Relaxed structures: ZnSe

Films of ZnSe with (10-10) faces were cut to different thicknesses. Each has the bulk's composition, and bare surfaces. The in-plane lattice was held at the bulk's, and all atoms relaxed.

The (10-10) surface of ZnSe (P63mc), 3.4 Å film, relaxed in PBEsol (VASP):
4
Lattice="3.9791 0 0 0 6.5413 0 0 0 14.1488" pbc="T T F"
Se 1.99 5.575 6.237
Zn 0 0.149 6.93
Zn 1.99 3.419 7.219
Se 0 2.304 7.912

The (10-10) surface of ZnSe (P63mc), 6.9 Å film, relaxed in PBEsol (VASP):
8
Lattice="3.9791 0 0 0 6.5413 0 0 0 17.5951" pbc="T T F"
Se 1.99 5.732 6.28
Zn 1.99 3.551 7.103
Zn 0 6.361 7.51
Se 0 2.344 7.698
Se 0 5.615 9.898
Zn 0 3.09 10.085
Zn 1.99 0.281 10.492
Se 1.99 2.462 11.315

The (10-10) surface of ZnSe (P63mc), 10.3 Å film, relaxed in PBEsol (VASP):
12
Lattice="3.9791 0 0 0 6.5413 0 0 0 21.0415" pbc="T T F"
Se 1.99 5.777 6.287
Zn 1.99 3.592 7.083
Zn 0 6.393 7.529
Se 0 2.373 7.671
Se 0 5.653 9.893
Zn 0 3.197 10.003
Zn 1.99 6.467 11.038
Se 1.99 2.382 11.148
Se 1.99 5.643 13.371
Zn 1.99 3.122 13.513
Zn 0 0.321 13.958
Se 0 2.506 14.754

The (10-10) surface of ZnSe (P63mc), 13.8 Å film, relaxed in PBEsol (VASP):
16
Lattice="3.9791 0 0 0 6.5413 0 0 0 24.4878" pbc="T T F"
Se 1.99 5.799 6.291
Zn 1.99 3.612 7.078
Zn 0 6.408 7.537
Se 0 2.39 7.66
Se 0 5.674 9.901
Zn 0 3.224 9.986
Se 1.99 2.39 11.122
Zn 1.99 6.48 11.058
Zn 1.99 3.209 13.43
Se 1.99 5.661 13.366
Zn 0 6.495 14.502
Se 0 2.404 14.586
Se 0 5.661 16.828
Zn 0 3.137 16.951
Zn 1.99 0.341 17.41
Se 1.99 2.528 18.197
